Relaxed structures: Si2CGe

In Si2CGe, every Si atom was replaced by Sn or Pb. Each began in the structure of Si2CGe, and the atoms and the lattice relaxed within its symmetry.

Sn2CGe (Pmm2), unstable to distortion according to a learned potential, relaxed in PBE:
{"group": "Pmm2", "cell": {"a": 3.246, "b": 4.313, "c": 6.472}, "sites": [["C", "1d", 0.5, 0.5, 0.0099], ["Ge", "1b", 0, 0.5, 0.1855], ["Sn", "1a", 0, 0, 0.4408], ["Sn", "1c", 0.5, 0, 0.8639]]}
